Relaxed structures from a DFT study of B on O's site in LiTaO3 (R3c)

They can include metastable forms and reference structures, such as a clean host or a free molecule. Learned potentials proposed many of the starting structures, and made any amorphous part.

A periodic cell (BLi16O47Ta16, charge +5), relaxed in r2SCAN:
80
Lattice="5.1374 -8.8982 0 -5.1374 -8.8982 0 -5.1374 -2.9661 -9.201" pbc="T T T"
Li -5.066 -11.919 -9.1
Li -2.539 -7.468 -9.106
Ta -7.63 -10.55 -8.752
Ta -5.099 -6.036 -8.584
Ta -5.178 -14.796 -8.429
Ta -2.615 -10.379 -8.418
Li -5.235 -17.716 -7.992
O -4.113 -16.129 -7.479
O -4.521 -13.28 -7.472
O -6.746 -11.717 -7.506
O -1.967 -8.816 -7.512
O -4.177 -7.26 -7.466
O -4.364 -4.492 -7.504
O -6.779 -15.061 -7.427
O -1.623 -14.907 -7.426
O -4.246 -10.589 -7.443
O -1.523 -11.557 -7.281
O -4.191 -19.333 -7.164
O -7.412 -9.084 -7.18
Li -2.66 -13.136 -6.897
Li -7.584 -13.419 -6.82
Li -5.115 -8.926 -6.758
B -3.403 -18.454 -6.476
Ta 0.062 -12.193 -6.316
Ta -2.527 -16.034 -6.243
Ta -5.211 -11.854 -6.152
Ta -2.581 -7.457 -6.147
O -3.647 -17.866 -5.273
O -6.222 -13.171 -5.194
O -1.031 -13.231 -5.183
O -3.548 -12.11 -5.16
O -3.636 -8.737 -5.183
O -6.146 -7.622 -5.189
O -3.209 -5.916 -5.151
O -3.334 -14.816 -5.092
O -5.837 -10.347 -5.144
O -0.95 -7.747 -5.115
O -3.607 -3.137 -5.107
Li -0.141 -5.915 -4.707
Li -2.883 -10.386 -4.485
Li -5.124 -5.981 -4.519
Li 2.575 -10.515 -4.3
Ta -2.606 -13.34 -3.855
Ta -5.229 -8.886 -3.877
Ta -2.598 -4.468 -3.843
Ta 0.049 -8.758 -3.729
O -1.614 -14.657 -2.86
O -1.904 -11.813 -2.918
O -4.139 -10.176 -2.885
O 0.987 -10.207 -2.904
O -1.613 -9.158 -2.918
O -4.548 -7.383 -2.864
O -1.549 -5.783 -2.883
O -1.969 -2.928 -2.868
O -1.652 -18.004 -2.8
O 0.915 -13.575 -2.831
O -4.233 -13.489 -2.803
O 0.726 -7.34 -2.81
Li -2.608 -7.435 -2.719
Li -5.197 -11.764 -2.478
Li 0.052 -11.867 -2.261
Li 2.61 -7.414 -2.135
Ta -0.06 -14.82 -1.597
Ta -2.55 -10.473 -1.613
Ta 0.027 -5.831 -1.573
Ta 2.526 -10.413 -1.512
Li -5.239 -8.914 -0.799
O -3.583 -11.776 -0.616
O 1.495 -11.71 -0.594
O -0.972 -10.586 -0.56
O -3.308 -8.935 -0.587
O -0.984 -7.294 -0.593
O -0.94 -1.74 -0.577
O -1.032 -16.125 -0.532
O -0.64 -13.352 -0.493
O 1.954 -8.876 -0.502
O 1.588 -6.143 -0.537
O -0.784 -4.49 -0.464
O -3.593 -6.19 -0.448
Li 2.389 -13.361 -0.205

A periodic cell (BLi38O113Ta38, charge +5), relaxed in r2SCAN:
190
Lattice="7.706 10.3812 4.6005 12.8434 -1.483 -4.6005 -5.1374 11.8642 -4.6005" pbc="T T T"
O 8.517 8.833 -7.563
O 6.211 10.646 -7.359
O 8.648 11.834 -7.224
O 10.581 13.151 -7.236
Li 10.442 8.844 -6.886
Li 5.107 8.902 -6.824
B 9.459 12.697 -6.538
Ta 7.812 10.044 -6.388
Ta 10.326 15.107 -6.267
Ta 10.268 5.952 -6.2
Ta 2.579 10.394 -6.179
O 9.231 13.285 -5.33
O 11.858 14.614 -5.254
O 9.29 4.604 -5.213
O 6.797 5.721 -5.222
O 11.912 5.713 -5.215
O 4.52 7.491 -5.221
O 9.623 7.476 -5.232
O 6.749 9.046 -5.225
O 1.559 9.074 -5.225
O 11.807 9.082 -5.248
O -0.929 10.189 -5.214
O 4.229 10.173 -5.225
O 9.295 10.246 -5.193
O 1.939 11.925 -5.216
O 12.184 11.921 -5.211
O 4.149 13.497 -5.213
O 6.83 14.507 -5.2
O 9.543 16.358 -5.154
O 11.8 17.923 -5.248
O 12.246 2.946 -5.132
Li 10.287 2.94 -4.602
Li 2.582 7.436 -4.565
Li 12.842 7.445 -4.576
Li 0.078 11.805 -4.564
Li 7.651 16.379 -4.578
Li 7.705 7.377 -4.532
Li 12.779 16.282 -4.544
Li 4.902 11.835 -4.416
Li 10.334 11.774 -4.351
Ta -2.469 13.174 -4.209
Ta 15.373 17.661 -4.002
Ta 10.272 -0.034 -3.895
Ta 7.777 4.445 -3.906
Ta 12.837 4.511 -3.877
Ta 0.03 8.925 -3.864
Ta 5.131 8.911 -3.866
Ta 10.286 8.904 -3.887
Ta 2.54 13.357 -3.894
Ta 12.835 13.353 -3.867
Ta 7.762 13.509 -3.76
Ta 10.274 17.84 -3.836
Li 12.767 1.585 -3.509
O 10.914 1.544 -2.961
O 5.803 10.489 -2.988
O -1.582 12.02 -2.955
O 8.695 12.035 -2.977
O 6.112 13.138 -2.965
O 8.645 -0.205 -2.912
O 5.777 1.546 -2.919
O 8.726 3.133 -2.897
O 13.87 3.147 -2.921
O 3.577 3.15 -2.912
O 11.231 4.242 -2.881
O 6.07 4.287 -2.918
O 3.227 6.001 -2.918
O 8.359 5.988 -2.926
O 13.51 6.011 -2.917
O 1.029 7.599 -2.925
O 6.158 7.598 -2.922
O 11.283 7.596 -2.927
O -1.622 8.674 -2.908
O 3.51 8.721 -2.904
O 8.633 8.699 -2.91
O 13.769 8.707 -2.914
O 10.908 10.442 -2.926
O 0.645 10.463 -2.926
O 16.055 10.455 -2.932
O 3.58 12.051 -2.927
O 13.835 12.05 -2.903
O 11.176 13.149 -2.922
O 16.342 13.142 -2.923
O 0.902 13.168 -2.923
O 3.227 14.885 -2.935
O 8.47 14.923 -2.867
O 13.471 14.904 -2.945
O 16.426 16.445 -2.95
O 0.982 16.456 -2.921
O 6.193 16.457 -2.941
O 11.298 16.507 -2.927
O 3.492 17.574 -2.93
O 8.636 17.618 -2.88
O 13.8 17.628 -2.912
O 10.943 19.348 -2.91
Li 5.142 6.007 -2.376
Li 7.718 1.48 -2.288
Li 10.303 5.924 -2.281
Li 0.021 5.982 -2.283
Li 15.402 6.106 -2.301
Li 2.562 10.406 -2.257
Li 7.712 10.419 -2.341
Li 12.839 10.396 -2.263
Li 5.155 14.821 -2.261
Li 15.398 14.815 -2.288
Li 7.756 19.298 -2.28
Li 0.015 14.828 -2.158
Li 10.373 14.874 -2.215
Ta -0.019 2.982 -1.675
Ta 5.213 3.058 -1.674
Ta 5.189 20.634 -1.666
Ta 10.32 2.901 -1.599
Ta 2.574 7.438 -1.568
Ta 7.747 7.442 -1.613
Ta 12.843 7.436 -1.565
Ta 17.961 7.364 -1.588
Ta -0.011 11.897 -1.584
Ta 5.128 11.856 -1.566
Ta 10.275 11.883 -1.565
Ta 15.42 11.865 -1.574
Ta 2.578 16.251 -1.625
Ta 12.873 16.344 -1.58
Ta 7.693 16.389 -1.521
O 4.131 19.393 -0.665
O 1.843 -0.027 -0.633
O 4.178 1.622 -0.633
O 6.795 2.769 -0.638
O 4.456 4.452 -0.575
O 9.683 4.459 -0.613
O 1.552 6.12 -0.635
O 6.726 6.067 -0.638
O 11.836 6.107 -0.632
O 4.226 7.191 -0.626
O 9.351 7.198 -0.608
O 14.496 7.213 -0.615
O 7.04 8.929 -0.61
O 17.384 8.905 -0.566
O 1.935 8.967 -0.613
O 12.2 8.965 -0.618
O 4.148 10.549 -0.625
O 9.269 10.546 -0.632
O 14.405 10.551 -0.621
O 19.595 10.571 -0.564
O 17.07 11.623 -0.62
O 1.64 11.671 -0.628
O 6.791 11.665 -0.627
O 11.901 11.671 -0.603
O 4.518 13.411 -0.648
O 9.623 13.4 -0.599
O 14.785 13.402 -0.61
O 1.539 14.989 -0.634
O 6.714 15.005 -0.628
O 11.838 15.016 -0.635
O 4.208 16.108 -0.62
O 9.348 16.139 -0.587
O 1.88 17.799 -0.636
O 7.031 17.878 -0.595
O 1.65 20.516 -0.63
O 1.604 2.732 -0.52
Li 2.508 4.481 -0.247
Li 12.854 13.356 -0.06
Li 7.766 4.421 -0.02
Li 5.097 8.884 0.023
Li 10.284 8.908 -0.031
Li 15.409 8.911 0.02
Li 2.574 13.359 0.04
Li 7.697 13.365 -0.04
Li 5.143 17.8 0.06
Ta 5.24 5.926 0.631
Ta 10.265 5.865 0.684
Ta 2.547 10.415 0.717
Ta 7.691 10.359 0.665
Ta 12.86 10.378 0.726
Ta 5.127 14.86 0.712
Ta 10.298 14.871 0.709
O 3.502 5.785 1.678
O 10.952 7.428 1.666
O 5.78 7.45 1.665
O 3.608 9.107 1.67
O 8.711 9.073 1.682
O 13.866 9.067 1.681
O 11.204 10.158 1.683
O 8.353 11.873 1.711
O 6.143 13.503 1.677
O 8.655 14.638 1.716
O 5.798 16.355 1.688
O 6.121 10.183 1.763
Li 10.297 11.861 1.935
Li 7.718 7.409 2.227
Li 5.104 11.862 2.298
Li 7.635 10.354 3.632

A periodic cell (BLi16O47Ta16, charge +5), relaxed in r2SCAN:
80
Lattice="5.1374 -8.8982 0 -5.1374 -8.8982 0 -5.1374 -2.9661 -9.201" pbc="T T T"
Li -2.56 -7.452 -9.08
Ta -2.611 -10.377 -8.584
Ta -7.554 -10.343 -8.522
Ta -5.148 -14.852 -8.448
Ta -5.158 -5.989 -8.428
Li -5.179 -17.69 -7.804
O -4.156 -19.314 -7.501
O -4.084 -16.149 -7.496
O -4.525 -13.288 -7.538
Li -2.603 -13.271 -7.502
O -6.72 -11.703 -7.469
O -1.94 -8.916 -7.454
O -6.993 -8.84 -7.513
O -6.749 -15.094 -7.426
O -1.632 -14.973 -7.376
O -1.565 -11.638 -7.379
O -4.146 -10.602 -7.412
O -4.134 -7.254 -7.44
O -4.521 -4.416 -7.4
Li -5.086 -8.918 -6.809
Li -2.53 -4.538 -6.82
Ta 0.2 -11.707 -6.487
Ta -2.507 -16.331 -6.206
Ta -5.148 -11.908 -6.183
Ta -2.559 -7.469 -6.14
Li -2.656 -10.434 -5.881
O -3.501 -17.725 -5.195
O -6.153 -13.205 -5.2
O -3.421 -12.16 -5.226
O -5.753 -10.398 -5.162
O -3.567 -8.806 -5.198
O -6.072 -7.683 -5.167
O -3.186 -5.931 -5.157
O -3.579 -3.21 -5.186
O -3.26 -14.862 -5.116
O -0.943 -7.719 -5.073
O -0.805 -10.66 -4.993
Li -0.152 -5.975 -4.788
Li -2.51 -1.571 -4.555
Li -5.005 -6.2 -4.461
Ta -2.837 -13.474 -3.878
Ta -5.102 -9.009 -3.864
Ta 0.262 -8.751 -3.915
Ta -2.578 -4.464 -3.878
B -1.426 -10.718 -3.766
O -1.8 -11.842 -3.088
O -1.565 -9.507 -3.08
O -1.52 -14.562 -3.014
O 0.942 -13.555 -2.868
O 1.007 -10.216 -2.878
O -4.507 -7.41 -2.903
O 0.752 -7.325 -2.856
O -1.538 -5.783 -2.875
O -1.929 -2.93 -2.915
O -1.591 -18.028 -2.83
O -4.287 -13.464 -2.778
O -4.139 -10.259 -2.762
Li -2.62 -7.373 -2.379
Li -2.428 -16.307 -2.347
Li -0.091 -2.908 -2.223
Li 0.135 -11.9 -2.101
Ta 0.022 -14.82 -1.623
Ta 2.56 -10.435 -1.594
Ta -0.068 -5.92 -1.519
Ta -2.654 -10.414 -1.413
Li -5.199 -8.914 -0.669
O -1.026 -16.133 -0.639
O 1.552 -11.723 -0.589
O -0.943 -10.666 -0.616
O -3.217 -8.876 -0.553
O -0.971 -7.372 -0.641
O -3.493 -6.187 -0.598
O 1.61 -6.123 -0.565
O -0.935 -1.763 -0.561
O -0.626 -13.384 -0.516
O -3.563 -11.784 -0.519
O 1.947 -8.923 -0.52
O -0.695 -4.457 -0.489
Li 2.48 -13.352 -0.043
Li 0.037 -9.035 -0.004

A periodic cell (BLi38O113Ta38, charge +5), relaxed in r2SCAN:
190
Lattice="7.706 10.3812 4.6005 12.8434 -1.483 -4.6005 -5.1374 11.8642 -4.6005" pbc="T T T"
O 8.68 11.831 -7.56
O 8.327 8.94 -7.449
O 6.121 10.58 -7.39
Li 10.329 8.866 -6.854
Ta 7.9 10.541 -6.539
Ta 10.324 14.87 -6.279
Ta 10.27 5.951 -6.18
Ta 2.549 10.327 -6.211
Li 5.023 11.821 -5.93
O 4.289 10.131 -5.251
O 9.274 4.609 -5.224
O 6.793 5.732 -5.216
O 11.922 5.704 -5.219
O 4.484 7.456 -5.191
O 9.621 7.462 -5.221
O 1.587 9.022 -5.202
O 11.796 9.086 -5.248
O -0.891 10.167 -5.224
O 9.238 10.171 -5.219
O 1.983 11.867 -5.203
O 12.207 11.921 -5.218
O 9.357 13.436 -5.248
O 4.154 13.475 -5.236
O 11.924 14.622 -5.236
O 9.618 16.321 -5.223
O 11.837 17.939 -5.208
O 12.203 2.943 -5.132
O 6.784 14.593 -5.119
O 6.885 11.622 -5.045
Li 10.265 2.977 -4.583
Li 2.439 7.318 -4.585
Li 12.8 7.433 -4.567
Li 0.098 11.82 -4.587
Li 10.318 11.788 -4.558
Li 12.815 16.292 -4.612
Li 7.67 16.386 -4.616
Li 7.829 7.22 -4.413
Ta 10.261 0.015 -4.016
Ta -2.387 13.369 -4.027
Ta 7.972 13.504 -3.972
Ta 7.745 4.413 -3.895
Ta 12.824 4.49 -3.86
Ta 4.868 8.799 -3.902
Ta 0.006 8.904 -3.859
Ta 10.273 8.912 -3.886
Ta 2.618 13.294 -3.88
Ta 12.815 13.356 -3.903
Ta 10.236 17.744 -3.887
Ta 15.404 17.737 -3.937
B 6.292 11.551 -3.819
Li 12.816 1.592 -3.297
O 5.938 10.423 -3.136
O 6.144 12.751 -3.134
O 6.161 7.69 -3.035
O 10.903 10.453 -2.951
O -1.887 14.9 -2.976
O 10.881 19.311 -2.956
O 5.801 1.545 -2.941
O 10.919 1.466 -2.868
O 3.582 3.14 -2.911
O 8.737 3.118 -2.915
O 13.862 3.144 -2.927
O 11.206 4.223 -2.881
O 6.069 4.259 -2.928
O 3.209 6.028 -2.938
O 8.331 5.98 -2.935
O 13.481 5.994 -2.912
O 1.002 7.573 -2.904
O 11.27 7.59 -2.933
O -1.642 8.688 -2.907
O 8.619 8.682 -2.934
O 13.738 8.712 -2.898
O 0.634 10.436 -2.918
O 16.055 10.422 -2.93
O -1.585 12.038 -2.915
O 3.581 11.987 -2.853
O 8.715 12.039 -2.935
O 13.849 12.037 -2.927
O 0.947 13.118 -2.933
O 16.349 13.136 -2.92
O 11.203 13.166 -2.906
O 3.235 14.85 -2.908
O 8.439 14.892 -2.886
O 13.499 14.892 -2.923
O 1.021 16.478 -2.941
O 6.147 16.468 -2.932
O 11.284 16.482 -2.909
O 16.432 16.472 -2.932
O 3.48 17.586 -2.918
O 8.595 17.573 -2.918
O 13.78 17.629 -2.891
Li 12.799 19.306 -2.911
O 8.726 -0.227 -2.843
O 3.403 8.772 -2.839
Li 7.722 1.457 -2.274
Li 10.267 5.936 -2.256
Li 0 5.966 -2.277
Li 5.141 5.968 -2.31
Li 15.377 5.962 -2.26
Li 12.803 10.396 -2.268
Li 0.038 14.822 -2.291
Li 15.435 14.813 -2.283
Li 7.694 19.285 -2.295
Li 7.843 10.337 -2.151
Li 2.48 10.418 -2.191
Li 5.112 14.944 -2.221
Li 10.335 14.868 -2.175
Ta 0.023 3.01 -1.649
Ta 5.225 3.013 -1.624
Ta 10.296 2.957 -1.562
Ta 7.713 7.433 -1.593
Ta 12.814 7.425 -1.562
Ta 17.96 7.358 -1.617
Ta 0 11.881 -1.591
Ta 10.266 11.882 -1.582
Ta 15.371 11.855 -1.613
Ta 2.573 16.279 -1.599
Ta 12.894 16.281 -1.623
Ta 5.181 20.76 -1.588
Ta 2.514 7.371 -1.518
Ta 5.036 11.862 -1.461
Ta 7.675 16.347 -1.548
O 4.216 1.616 -0.653
O 6.667 6.103 -0.679
O 6.662 14.953 -0.687
O 1.952 0.061 -0.628
O 6.816 2.737 -0.62
O 1.646 2.761 -0.629
O 4.497 4.481 -0.62
O 9.631 4.474 -0.606
O 1.547 6.045 -0.608
O 11.799 6.099 -0.633
O 4.2 7.203 -0.633
O 9.323 7.209 -0.616
O 14.467 7.174 -0.626
O 1.894 8.922 -0.578
O 12.193 8.95 -0.602
O 17.351 8.888 -0.565
O 7.041 8.955 -0.639
O 4.15 10.471 -0.6
O 9.256 10.546 -0.638
O 14.421 10.529 -0.618
O 19.59 10.554 -0.599
O 1.646 11.625 -0.624
O 11.921 11.648 -0.628
O 17.061 11.646 -0.628
O 6.755 11.652 -0.646
O 4.463 13.391 -0.614
O 9.645 13.402 -0.6
O 14.778 13.391 -0.627
O 1.559 14.991 -0.628
O 11.836 15.025 -0.618
O 4.22 16.1 -0.622
O 9.318 16.09 -0.608
O 1.928 17.833 -0.603
O 7.04 17.847 -0.597
O 4.132 19.48 -0.591
O 1.625 20.539 -0.607
Li 2.571 4.434 -0.029
Li 7.718 4.432 0.019
Li 5.127 8.847 0.034
Li 15.384 8.839 0.007
Li 10.279 8.91 0.031
Li 7.698 13.348 -0.038
Li 12.834 13.347 -0.004
Li 2.525 13.357 0.045
Li 5.128 17.822 0.03
Ta 5.163 5.917 0.676
Ta 10.259 5.924 0.723
Ta 7.691 10.372 0.703
Ta 12.849 10.399 0.709
Ta 10.304 14.839 0.731
Ta 5.146 14.877 0.744
Ta 2.514 10.367 0.753
O 3.503 5.75 1.679
O 5.787 7.463 1.653
O 10.899 7.461 1.686
O 3.555 9.055 1.7
O 8.693 9.096 1.717
O 13.873 9.075 1.692
O 6.075 10.186 1.723
O 11.209 10.172 1.681
O 8.339 11.901 1.678
O 6.145 13.513 1.664
O 8.628 14.657 1.691
O 5.812 16.365 1.689
Li 5.133 11.881 2.221
Li 10.285 11.865 2.192
Li 7.717 7.415 2.286
Li 7.729 10.362 3.831

A periodic cell (BLi16O47Ta16, charge +5), relaxed in r2SCAN:
80
Lattice="5.1374 -8.8982 0 -5.1374 -8.8982 0 -5.1374 -2.9661 -9.201" pbc="T T T"
Li -5.06 -11.883 -9.171
Ta -7.562 -10.371 -8.515
Ta -5.125 -6.029 -8.492
Ta -5.135 -14.767 -8.418
Ta -2.565 -10.355 -8.433
Li -5.128 -17.706 -7.821
O -4.169 -19.39 -7.523
O -4.062 -16.108 -7.514
O -6.75 -15.009 -7.451
O -4.454 -13.274 -7.453
O -6.672 -11.687 -7.476
O -4.187 -10.58 -7.467
O -6.993 -8.859 -7.464
O -1.904 -8.838 -7.459
O -4.134 -7.311 -7.507
O -4.393 -4.455 -7.478
O -1.567 -15.008 -7.429
O -1.503 -11.652 -7.411
Li -2.549 -13.309 -6.965
Li -7.582 -13.345 -6.788
Li -5.1 -8.951 -6.797
Ta 0.249 -11.869 -6.46
Ta -2.54 -16.413 -6.212
Ta -2.669 -7.387 -6.22
Ta -5.098 -11.835 -6.14
O -3.406 -3.184 -5.269
O -3.235 -14.811 -5.212
O -5.718 -10.286 -5.185
O -3.582 -8.673 -5.166
O -0.935 -7.508 -5.191
O -3.199 -5.864 -5.182
O -3.554 -17.677 -5.116
O -6.127 -13.115 -5.149
O -3.473 -12.081 -5.118
O -6.079 -7.586 -5.148
Li -5.205 -14.721 -4.952
O -0.917 -12.882 -4.962
O -0.414 -10.601 -4.729
Li -7.6 -10.435 -4.682
Li 0.04 -14.813 -4.506
Li -2.88 -10.3 -4.515
B -0.963 -11.729 -4.17
Ta -0.083 -8.621 -4.023
Ta -2.735 -13.559 -3.899
Ta -2.578 -4.43 -3.856
Ta -5.185 -8.853 -3.845
O -1.709 -11.812 -3.031
O -1.696 -18.008 -2.868
O -1.589 -14.657 -2.875
O 0.904 -13.515 -2.887
O -4.075 -10.175 -2.908
O -1.544 -9.116 -2.891
O 0.687 -7.384 -2.853
O -4.486 -7.348 -2.878
O -1.555 -5.718 -2.861
O -2.066 -2.796 -2.907
O -4.235 -13.501 -2.821
Li -5.098 -11.804 -2.429
Li -2.567 -7.386 -2.346
Li 2.572 -7.433 -2.169
Li 0.067 -12.05 -1.893
Ta 0.031 -14.836 -1.578
Ta -2.556 -10.328 -1.534
Ta 0.002 -5.919 -1.548
Ta 2.774 -10.364 -1.429
O -3.527 -11.707 -0.628
O 1.566 -11.615 -0.641
O -0.885 -10.609 -0.618
O -3.175 -8.848 -0.573
O 1.96 -8.843 -0.601
O -0.964 -7.282 -0.603
O -3.486 -6.142 -0.554
O 1.633 -6.132 -0.565
O -0.68 -4.385 -0.573
O -0.98 -16.106 -0.546
O -0.566 -13.319 -0.523
O -0.788 -1.612 -0.513
Li -5.069 -8.787 -0.172
Li -2.508 -13.357 -0.072
Li 2.495 -13.308 -0.049

A periodic cell (BLi16O47Ta16, charge +4, atomic moments summing to 0.5 μB), relaxed in r2SCAN:
80
Lattice="5.1374 -8.8982 0 -5.1374 -8.8982 0 -5.1374 -2.9661 -9.201" pbc="T T T"
Li -5.11 -11.926 -9.133
Li -2.536 -7.411 -9.096
Ta -7.576 -10.377 -8.583
Ta -5.166 -14.813 -8.454
Ta -2.648 -10.35 -8.464
Ta -5.127 -6.013 -8.536
Li -5.221 -17.702 -7.589
O -4.13 -16.14 -7.485
O -6.782 -15.066 -7.458
O -4.554 -13.284 -7.483
O -6.74 -11.696 -7.481
O -4.248 -10.585 -7.467
O -7.06 -8.855 -7.516
O -1.99 -8.835 -7.487
O -4.158 -7.243 -7.457
O -4.424 -4.419 -7.548
O -1.638 -14.998 -7.43
O -1.628 -11.679 -7.39
O -4.152 -19.325 -7.283
Li -7.624 -13.391 -6.909
Li -2.749 -13.353 -6.822
Li -5.141 -8.906 -6.789
Ta -2.516 -16.249 -6.267
Ta -0.154 -12.186 -6.338
Ta -5.186 -11.851 -6.144
Ta -2.581 -7.42 -6.133
B 1.299 -10.294 -5.919
O -3.575 -17.977 -5.3
O 1.519 -11.571 -5.31
O -3.252 -14.871 -5.152
O -6.245 -13.145 -5.178
O -3.532 -12.151 -5.189
O -5.773 -10.328 -5.155
O -3.592 -8.711 -5.155
O -6.124 -7.653 -5.163
O -0.917 -7.72 -5.174
O -3.234 -5.809 -5.218
O -1.024 -13.267 -5.128
Li -5.174 -14.83 -4.772
Li 0.006 -14.89 -4.488
Li -2.811 -10.431 -4.43
Li -2.344 -1.529 -4.216
Ta -2.638 -13.391 -3.816
Ta -5.165 -8.875 -3.838
Ta -0.001 -8.825 -3.765
Ta -2.55 -4.542 -3.786
O -4.3 -13.544 -2.865
O 0.888 -13.54 -2.909
O -1.975 -11.833 -2.91
O -4.139 -10.196 -2.868
O 0.971 -10.207 -2.863
O -1.641 -9.166 -2.935
O 0.694 -7.366 -2.871
O -4.523 -7.347 -2.88
O -1.61 -5.838 -2.854
O -1.981 -2.938 -2.891
O -1.646 -18.036 -2.84
O -1.621 -14.682 -2.84
Li -5.195 -11.786 -2.375
Li -0.027 -11.865 -2.279
Li -2.638 -7.479 -2.309
Li 2.619 -7.456 -2.222
Ta -0.037 -14.813 -1.559
Ta 0.026 -5.892 -1.551
Ta -2.58 -10.424 -1.544
Ta 2.519 -10.413 -1.503
O -3.585 -11.751 -0.586
O 1.544 -11.73 -0.561
O -0.938 -10.602 -0.59
O -3.218 -8.86 -0.595
O 1.924 -8.853 -0.552
O -0.965 -7.3 -0.616
O -3.536 -6.166 -0.553
O 1.624 -6.115 -0.566
O -0.946 -1.732 -0.58
O -1.011 -16.133 -0.531
O -0.654 -13.321 -0.541
O -0.717 -4.453 -0.539
Li -5.161 -8.926 -0.437
Li 2.474 -13.373 -0.003

A periodic cell (BLi16O47Ta16, charge +4, atomic moments summing to 0.5 μB), relaxed in r2SCAN:
80
Lattice="5.1374 -8.8982 0 -5.1374 -8.8982 0 -5.1374 -2.9661 -9.201" pbc="T T T"
Li -5.084 -11.932 -9.082
Li -2.565 -7.455 -9.131
Ta -7.626 -10.525 -8.757
Ta -5.105 -5.971 -8.527
Ta -5.162 -14.827 -8.416
Ta -2.623 -10.379 -8.421
Li -5.232 -17.731 -7.98
O -4.521 -13.283 -7.468
O -6.736 -11.705 -7.496
O -1.98 -8.815 -7.51
O -4.444 -4.4 -7.483
O -4.176 -16.127 -7.387
O -6.809 -15.032 -7.431
O -1.637 -14.9 -7.42
O -4.251 -10.577 -7.43
O -4.195 -7.237 -7.445
O -1.559 -11.577 -7.306
O -4.133 -19.312 -7.189
O -7.366 -9.063 -7.197
Li -7.655 -13.359 -6.9
Li -2.662 -13.158 -6.891
Li -5.13 -8.896 -6.758
B -3.349 -18.439 -6.492
Ta -2.527 -16.035 -6.231
Ta -0.004 -12.068 -6.205
Ta -5.205 -11.862 -6.153
Ta -2.574 -7.441 -6.163
O -3.577 -17.835 -5.286
O -6.186 -13.198 -5.171
O -3.537 -12.095 -5.157
O -3.638 -8.721 -5.164
O -6.143 -7.624 -5.177
O -3.304 -14.789 -5.089
O -1.018 -13.214 -5.129
O -5.85 -10.362 -5.133
O -0.983 -7.702 -5.109
O -3.226 -5.947 -5.093
O -3.549 -3.161 -5.101
Li -0.089 -5.958 -4.637
Li -2.774 -10.365 -4.516
Li -5.149 -5.998 -4.535
Li 2.576 -10.491 -4.278
Ta -5.217 -8.918 -3.866
Ta -2.59 -4.451 -3.876
Ta -2.615 -13.315 -3.838
Ta -0.003 -8.871 -3.805
Li -2.618 -7.419 -3.042
O -1.906 -11.826 -2.863
O -4.151 -10.194 -2.867
O 0.991 -10.217 -2.883
O -1.644 -9.17 -2.932
O -4.561 -7.391 -2.859
O 0.667 -7.358 -2.904
O -1.672 -18.011 -2.806
O -1.614 -14.648 -2.844
O 0.957 -13.566 -2.763
O -4.239 -13.491 -2.817
O -1.581 -5.764 -2.826
O -1.97 -2.948 -2.819
Li 0.039 -11.855 -2.254
Li -5.198 -11.799 -2.342
Li 2.558 -7.411 -2.202
Ta -0.063 -14.836 -1.596
Ta -2.55 -10.462 -1.585
Ta 0.033 -5.872 -1.595
Ta 2.52 -10.397 -1.496
Li -2.656 -4.484 -0.812
Li -5.225 -8.914 -0.68
O -3.576 -11.742 -0.579
O 1.504 -11.714 -0.566
O -0.96 -10.587 -0.554
O -3.305 -8.933 -0.558
O -0.941 -7.291 -0.559
O 1.621 -6.163 -0.575
O -0.947 -1.722 -0.574
O -1.012 -16.135 -0.5
O -0.642 -13.37 -0.462
O 1.923 -8.874 -0.497
O -3.579 -6.176 -0.452
O -0.697 -4.455 -0.507

A periodic cell (BLi16O47Ta16, charge +5), relaxed in HSE06:
80
Lattice="5.1374 -8.8982 0 -5.1374 -8.8982 0 -5.1374 -2.9661 -9.201" pbc="T T T"
Li -2.61 -16.329 -9.116
Li -5.228 -11.881 -9.094
Ta -2.724 -10.398 -8.753
Ta -5.248 -5.898 -8.577
Ta -5.115 -14.799 -8.412
Ta -7.699 -10.378 -8.42
Li -5.016 -17.755 -8.008
O -4.102 -16.118 -7.475
O -1.617 -15.006 -7.458
O -6.669 -11.666 -7.462
O -4.178 -10.569 -7.498
O -4.269 -7.313 -7.494
O -4.171 -19.477 -7.388
O -4.487 -13.286 -7.432
O -7.097 -8.836 -7.431
O -4.399 -4.496 -7.407
O -6.702 -15.144 -7.303
O -1.574 -11.248 -7.16
O -1.792 -8.924 -7.135
Li -7.483 -13.362 -6.901
Li -5.251 -8.997 -6.93
Li -2.592 -13.379 -6.738
B -1.426 -10.055 -6.46
Ta 0.221 -12.04 -6.251
Ta -2.879 -7.309 -6.318
Ta -2.598 -16.298 -6.151
Ta -5.082 -11.818 -6.159
O -0.803 -10.127 -5.257
O -3.156 -14.738 -5.164
O -6.144 -13.113 -5.16
O -0.975 -13.086 -5.196
O -5.725 -10.277 -5.199
O -3.212 -5.867 -5.162
O -3.653 -17.534 -5.083
O -3.492 -12.017 -5.12
O -3.493 -8.639 -5.093
O -6.117 -7.597 -5.1
O -3.473 -3.094 -5.088
Li -7.631 -10.303 -4.755
Li -0.063 -14.786 -4.541
Li -4.97 -14.546 -4.467
Li -2.665 -10.321 -4.286
Ta -2.519 -13.27 -3.864
Ta -5.133 -8.882 -3.881
Ta -2.528 -4.442 -3.856
Ta 0.103 -9.004 -3.709
Li -2.539 -16.269 -2.938
O -1.531 -14.593 -2.87
O -4.158 -13.578 -2.869
O 0.979 -13.548 -2.85
O -1.609 -9.097 -2.89
O 0.586 -7.38 -2.904
O -1.544 -5.786 -2.91
O -1.628 -18.026 -2.844
O -1.925 -11.789 -2.814
O 0.992 -10.305 -2.811
O -4.126 -10.149 -2.828
O -4.541 -7.407 -2.755
O -1.872 -2.949 -2.804
Li -5.02 -11.867 -2.47
Li -2.576 -7.458 -2.27
Li -0.022 -11.92 -2.16
Ta 0.037 -14.781 -1.598
Ta 2.63 -10.478 -1.579
Ta -0.072 -5.911 -1.583
Ta -2.557 -10.347 -1.497
Li -5.097 -8.769 -0.859
Li -2.539 -13.265 -0.644
O -3.596 -11.655 -0.564
O 1.895 -8.877 -0.564
O -3.167 -8.795 -0.585
O -0.671 -4.359 -0.604
O -0.603 -13.29 -0.523
O 1.586 -11.66 -0.531
O -0.955 -10.593 -0.484
O -0.99 -7.19 -0.548
O -3.564 -6.115 -0.46
O 1.617 -6.039 -0.548
O -0.931 -1.558 -0.486
O -0.993 -16.032 -0.441
